Relaxed structures: Mn2SnPb3

Biaxial strain was applied to Mn2SnPb3 in the (001) plane. Positive strain is tensile. Indices refer to the conventional cell of the ordered crystal (Fmm2). On the tetragonal axes of the simpler crystal in which Pb and Sn aren't told apart, (001) is of the type {110}. The atoms and the rest of the lattice relaxed, so that the only stress is the imposed one.

Mn2SnPb3 (Fmm2), spin-polarized, relaxed in PBEsol (Quantum ESPRESSO):
{"group": "Fmm2", "cell": {"a": 5.531, "b": 9.594, "c": 9.777}, "sites": [["Mn", "8b", 0.25, 0.25, 0.2471], ["Pb", "4a", 0, 0, 0.8365], ["Pb", "8c", 0, 0.1661, 0.4994], ["Sn", "4a", 0, 0, 0.1706]]}

Mn2SnPb3 (Fmm2), -1.2% biaxial strain in the (001) plane, spin-polarized, relaxed in PBEsol (Quantum ESPRESSO):
{"group": "Fmm2", "cell": {"a": 5.465, "b": 9.479, "c": 9.843}, "sites": [["Mn", "8b", 0.25, 0.25, 0.2528], ["Pb", "4a", 0, 0, 0.6633], ["Pb", "8c", 0, 0.1658, 0.0004], ["Sn", "4a", 0, 0, 0.3303]]}

Mn2SnPb3 (Fmm2), +1.2% biaxial strain in the (001) plane, spin-polarized, relaxed in PBEsol (Quantum ESPRESSO):
{"group": "Fmm2", "cell": {"a": 5.597, "b": 9.709, "c": 9.718}, "sites": [["Mn", "8b", 0.25, 0.25, 0.2529], ["Pb", "4a", 0, 0, 0.6638], ["Pb", "8c", 0, 0.1663, 0.0009], ["Sn", "4a", 0, 0, 0.3286]]}

Mn2SnPb3 (Fmm2), +2.4% biaxial strain in the (001) plane, spin-polarized, relaxed in PBEsol (Quantum ESPRESSO):
{"group": "Fmm2", "cell": {"a": 5.664, "b": 9.824, "c": 9.67}, "sites": [["Mn", "8b", 0.25, 0.25, 0.247], ["Pb", "4a", 0, 0, 0.8357], ["Pb", "8c", 0, 0.1664, 0.4989], ["Sn", "4a", 0, 0, 0.1724]]}

Mn2SnPb3 (Fmm2), +2.4% biaxial strain in the (001) plane, other dimensions held, spin-polarized, relaxed in PBEsol (Quantum ESPRESSO):
{"group": "Fmm2", "cell": {"a": 5.664, "b": 9.824, "c": 9.776}, "sites": [["Mn", "8b", 0.25, 0.25, 0.2469], ["Pb", "4a", 0, 0, 0.8359], ["Pb", "8c", 0, 0.1665, 0.4989], ["Sn", "4a", 0, 0, 0.1724]]}
